Crystal record: Pt5Si3 (Pbam)

Pt5Si3 was derived from Pt5Al3 (Pbam) by replacing Al by Si.

Method
We optimised the atoms and lattice with plane-wave r2SCAN, keeping the symmetry. For comparison we relaxed it with the hybrid HSE06 and PBEsol.

Computing times, on virtual CPUs of a shared AMD EPYC server
Method | k-points | One run
r2SCAN | 6×3×8 | 1.7 min on 1 CPU
PBEsol | 6×3×8 | 68 s on 1 CPU
r2SCAN+SOC | 6×3×8 | 78 s on 4 CPUs
HSE06 | 6×3×8 | 67 s on 8 CPUs
HSE03 | 6×3×8 | 68 s on 8 CPUs
One run is the wall time to compute the 16-atom cell from scratch, at fixed geometry with those k-points, plus any analysis of its bands, orbitals and charges, which differs between methods.

An atom moved by 0.9 Å as the cell relaxed, so its bonds may not be those that it was built with. The cell's proportions changed by 34% as it relaxed. A machine-learned potential finds that this structure, once disturbed, distorts and gains at least 40 meV per atom. HSE06 tends to make a metal's bands too wide and its moments too large, so a GGA is often nearer to measurement. The density of states is a broadened average over interpolated bands, and can be 20% or more from the value at the Fermi level itself.

Structure
The crystal is orthorhombic (Pbam). Its primitive cell in POSCAR format:
Pt5Si3
1.0
6.1353 0 0
0 11.5107 0
0 0 3.4282
Si Pt
6 10
Direct
0 0.5 0
0.5 0 0
0.0531 0.831 0.5
0.9469 0.169 0.5
0.5531 0.669 0.5
0.4469 0.331 0.5
0 0 0
0.5 0.5 0
0.1789 0.3196 0
0.8211 0.6804 0
0.6789 0.1804 0
0.3211 0.8196 0
0.1796 0.6244 0.5
0.8204 0.3756 0.5
0.6796 0.8756 0.5
0.3204 0.1244 0.5

Properties
Property | r2SCAN | HSE06 | PBEsol
Formation energy (eV/atom) | −0.549 | −0.678 | −0.568
Volume per atom (Å³) | 15.13 | 14.92 | 14.87
Bulk modulus (GPa) | 187 | n/a | 203
Density of states within 0.4 eV of E_F (states/eV per atom) | 0.29 | 0.22 | 0.30
Shear modulus (GPa) | 34 | n/a | n/a
Debye temperature from elasticity (K) | 210 | n/a | n/a

It has no band gap in r2SCAN. It has none in HSE06 or HSE03 either.

Stability
At 0 K, PBEsol finds a vibration that is very soft or unstable.